Computed properties of Pb5SiC4 (R3m)

This crystal was derived from Ge5SiC4 (R3m; itself made from Ge by substitution) by replacing Ge by Pb.

The geometry is from r2SCAN+rVV10 (VASP, 520 eV cutoff) under symmetry constraints.

Computing times, on virtual CPUs of a shared AMD EPYC server
Method | k-points | One run
r2SCAN+rVV10 (VASP) | 11×11×11 | 5 min on 16 CPUs
MS-PBEl (VASP) | 11×11×11 | 3.7 min on 12 CPUs
One run is the wall time to compute the 10-atom cell from scratch, at fixed geometry with those k-points, plus any analysis of its bands, orbitals and charges, which differs between methods.

A machine-learned potential finds that this structure, once disturbed, distorts and gains at least 187 meV per atom. The formation energy's elemental references include diamond-cubic C. The density of states is a broadened average over interpolated bands, and can be 20% or more from the value at the Fermi level itself.

The crystal is trigonal (R3m). Its primitive cell in extended XYZ format, in Å:
10
Lattice="-3.1725 0 0 1.5863 -2.7475 0 1.5863 0.9158 21.8258" pbc="T T T"
C 0 -1.832 7.817
C 0 -1.832 9.261
C 0 0 11.803
C 1.586 -0.916 12.294
Si 0 0 9.948
Pb 0 -1.832 21.466
Pb -1.586 -0.916 2.783
Pb -1.586 -0.916 6.35
Pb 1.586 -0.916 14.697
Pb 0 -1.832 18.166

Method | Formation energy (eV/atom) | Volume per atom (Å³) | Density of states at E_F (states/eV per atom)
r2SCAN+rVV10 | 0.786 | 19.02 | 0.38

It has no band gap in r2SCAN+rVV10, and the states at the Fermi level are mainly Pb p and C p.

In r2SCAN+rVV10 it is unstable against its elements.